Orthorhombic InCuSn8 from first principles

InCuSn8 was modelled from AuSn4 (Ccce) by replacing 50% of the Au by Cu in an ordered pattern, then replacing Au by In.

How was it computed?
We optimised the atoms and lattice with plane-wave r2SCAN in VASP, keeping the symmetry. For comparison we relaxed it with PBEsol (GPAW) and the machine-learned potential PET-OMat-S.

Computing times, on virtual CPUs of a shared Intel Xeon server
Method | k-points | One run
r2SCAN (VASP) | 6×6×5 | not given
r2SCAN (GPAW) | 6×6×5 | 4.7 min on 8 CPUs
PBEsol (GPAW) | 6×6×5 | 2.6 min on 8 CPUs
TM (VASP) | 6×6×5 | not given
PET-OMat-S | n/a | under 1 s on 1 CPU
One run is the wall time to compute the 10-atom cell from scratch, at fixed geometry with those k-points, plus any analysis of its bands, orbitals and charges, which differs between methods.

A machine-learned potential finds that this structure, once disturbed, distorts and gains at least 13 meV per atom. The density of states is a broadened average over interpolated bands, and can be 20% or more from the value at the Fermi level itself.

Where are the atoms?
The crystal is orthorhombic (C222). Its primitive cell in JSON:
{"lattice_angstrom": [[0.0, 3.2709, -6.053], [0.0, 3.2709, 6.053], [6.6039, 0.0, 0.0]], "species": ["Sn", "Sn", "Sn", "Sn", "Sn", "Sn", "Sn", "Sn", "Cu", "In"], "fractional": [[0.2804, 0.0044, 0.312], [0.184, 0.4445, 0.1442], [0.7196, 0.9956, 0.312], [0.816, 0.5555, 0.1442], [0.0044, 0.2804, 0.688], [0.4445, 0.184, 0.8558], [0.9956, 0.7196, 0.688], [0.5555, 0.816, 0.8558], [0.0, 0.0, 0.0], [0.5, 0.5, 0.5]]}

What is known of its stability?
At 0 K, PET-OMat-S finds it unstable, with imaginary vibration at the zone centre (down to 25i cm⁻¹). In r2SCAN it is unstable against its elements.

What does the calculation predict?
Method | Formation energy (eV/atom) | Volume per atom (Å³) | Density of states at E_F (states/eV per atom)
r2SCAN | 0.156 | 26.15 | 0.46
PBEsol | 0.017 | 25.31 | 0.48
PET-OMat-S | 0.055 | 26.81 | n/a

It has no band gap in r2SCAN, and the states at the Fermi level are mainly Sn p.